Relaxed structures: Zr2SiGeO8

Biaxial strain was applied to Zr2SiGeO8 in the (110) plane. Positive strain is tensile. The atoms and the rest of the lattice relaxed, so that the only stress is the imposed one.

Zr2SiGeO8 (I-4m2), -1% biaxial strain in the (110) plane, relaxed in r2SCAN (our DFT code):
{"group": "F222", "cell": {"a": 6.067, "b": 9.343, "c": 9.552}, "sites": [["Ge", "4b", 0, 0, 0.5], ["O", "16k", 0.0728, 0.1584, 0.1588], ["O", "16k", 0.1947, 0.0947, 0.5942], ["Si", "4c", 0.25, 0.25, 0.25], ["Zr", "4a", 0, 0, 0], ["Zr", "4d", 0.25, 0.25, 0.75]]}

Zr2SiGeO8 (I-4m2), -1% biaxial strain in the (110) plane, relaxed in PBEsol (our DFT code):
{"group": "F222", "cell": {"a": 6.055, "b": 9.334, "c": 9.545}, "sites": [["Ge", "4b", 0, 0, 0.5], ["O", "16k", 0.0706, 0.1584, 0.1586], ["O", "16k", 0.197, 0.0946, 0.5943], ["Si", "4c", 0.25, 0.25, 0.25], ["Zr", "4a", 0, 0, 0], ["Zr", "4d", 0.25, 0.25, 0.75]]}

Zr2SiGeO8 (I-4m2), +1% biaxial strain in the (110) plane, relaxed in r2SCAN (our DFT code):
{"group": "F222", "cell": {"a": 6.19, "b": 9.324, "c": 9.532}, "sites": [["Ge", "4b", 0, 0, 0.5], ["O", "16k", 0.0736, 0.1585, 0.8414], ["O", "16k", 0.194, 0.0944, 0.4057], ["Si", "4d", 0.25, 0.25, 0.75], ["Zr", "4a", 0, 0, 0], ["Zr", "4c", 0.25, 0.25, 0.25]]}

Zr2SiGeO8 (I-4m2), +1% biaxial strain in the (110) plane, relaxed in PBEsol (our DFT code):
{"group": "F222", "cell": {"a": 6.177, "b": 9.313, "c": 9.523}, "sites": [["Ge", "4b", 0, 0, 0.5], ["O", "16k", 0.0713, 0.1586, 0.8415], ["O", "16k", 0.1964, 0.0943, 0.4057], ["Si", "4d", 0.25, 0.25, 0.75], ["Zr", "4a", 0, 0, 0], ["Zr", "4c", 0.25, 0.25, 0.25]]}

Zr2SiGeO8 (I-4m2), +2% biaxial strain in the (110) plane, relaxed in r2SCAN (our DFT code):
{"group": "F222", "cell": {"a": 6.251, "b": 9.211, "c": 9.626}, "sites": [["Ge", "4b", 0, 0, 0.5], ["O", "16k", 0.0742, 0.1585, 0.8415], ["O", "16k", 0.1934, 0.0943, 0.4057], ["Si", "4d", 0.25, 0.25, 0.75], ["Zr", "4a", 0, 0, 0], ["Zr", "4c", 0.25, 0.25, 0.25]]}

Zr2SiGeO8 (I-4m2), +2% biaxial strain in the (110) plane, relaxed in PBEsol (our DFT code):
{"group": "F222", "cell": {"a": 6.238, "b": 9.199, "c": 9.617}, "sites": [["Ge", "4b", 0, 0, 0.5], ["O", "16k", 0.0718, 0.1587, 0.8417], ["O", "16k", 0.196, 0.0941, 0.4056], ["Si", "4d", 0.25, 0.25, 0.75], ["Zr", "4a", 0, 0, 0], ["Zr", "4c", 0.25, 0.25, 0.25]]}

Zr2SiGeO8 (I-4m2), +2% biaxial strain in the (110) plane, relaxed in LDA (Quantum ESPRESSO):
{"group": "F222", "cell": {"a": 6.197, "b": 9.125, "c": 9.543}, "sites": [["Ge", "4b", 0, 0, 0.5], ["O", "16k", 0.0717, 0.1587, 0.8418], ["O", "16k", 0.196, 0.0941, 0.4055], ["Si", "4d", 0.25, 0.25, 0.75], ["Zr", "4a", 0, 0, 0], ["Zr", "4c", 0.25, 0.25, 0.25]]}

Zr2SiGeO8 (I-4m2), +2% biaxial strain in the (110) plane, other dimensions held, relaxed in r2SCAN (our DFT code):
{"group": "F222", "cell": {"a": 6.251, "b": 9.437, "c": 9.626}, "sites": [["Ge", "4b", 0, 0, 0.5], ["O", "16k", 0.0736, 0.1591, 0.8408], ["O", "16k", 0.1942, 0.0939, 0.4062], ["Si", "4d", 0.25, 0.25, 0.75], ["Zr", "4a", 0, 0, 0], ["Zr", "4c", 0.25, 0.25, 0.25]]}

Zr2SiGeO8 (I-4m2), +2% biaxial strain in the (110) plane, other dimensions held, relaxed in PBEsol (our DFT code):
{"group": "F222", "cell": {"a": 6.238, "b": 9.429, "c": 9.617}, "sites": [["Ge", "4b", 0, 0, 0.5], ["O", "16k", 0.0712, 0.1591, 0.8409], ["O", "16k", 0.1968, 0.0938, 0.4062], ["Si", "4d", 0.25, 0.25, 0.75], ["Zr", "4a", 0, 0, 0], ["Zr", "4c", 0.25, 0.25, 0.25]]}
